Computed properties of Tl2InScF6 (Fm-3m)

This crystal was modelled from Tl2InGaF6 (Fm-3m) by replacing Ga by Sc.

Method
GPAW relaxed the cell in PBEsol, with GPAW's PBE PAW data sets, plane waves to 600 eV, Gaussian smearing of 0.1 eV. A copy was also relaxed with the machine-learned potential PET-OMat-S.

Computing times, on virtual CPUs of a shared server
Method | k-points | One run
PBEsol (GPAW) | 6×6×6 | 2.3 min on 2 CPUs
PET-OMat-S | n/a | under 1 s on 1 CPU
One run is the wall time to compute the 10-atom cell from scratch, at fixed geometry with those k-points, plus any analysis of its bands, orbitals and charges, which differs between methods.

A machine-learned potential finds that this structure, once disturbed, distorts and gains at least 36 meV per atom. Spin-orbit coupling is left out of the properties listed below, though the crystal holds Tl.

Structure
The crystal is cubic (Fm-3m). Its primitive cell in fractional coordinates:
a, b, c = 6.393, 6.393, 6.393 Å; α, β, γ = 60°, 60°, 60°
F 0.2779 0.7221 0.7221
F 0.2779 0.7221 0.2779
F 0.7221 0.2779 0.7221
F 0.7221 0.7221 0.2779
F 0.2779 0.2779 0.7221
F 0.7221 0.2779 0.2779
Sc 0.5 0.5 0.5
In 0 0 0
Tl 0.25 0.25 0.25
Tl 0.75 0.75 0.75

Sc has 6 F at 2.01 Å; In has 6 F at 2.51 Å.

Properties
Property | PBEsol | PET-OMat-S
Band gap (eV) | 1.75 | n/a
Formation energy (eV/atom) | −2.533 | n/a
Volume per atom (Å³) | 18.47 | 19.90

In PBEsol the gap is indirect; the valence edge is mainly In s and F p.

Stability
At 0 K, PET-OMat-S finds it unstable against strain.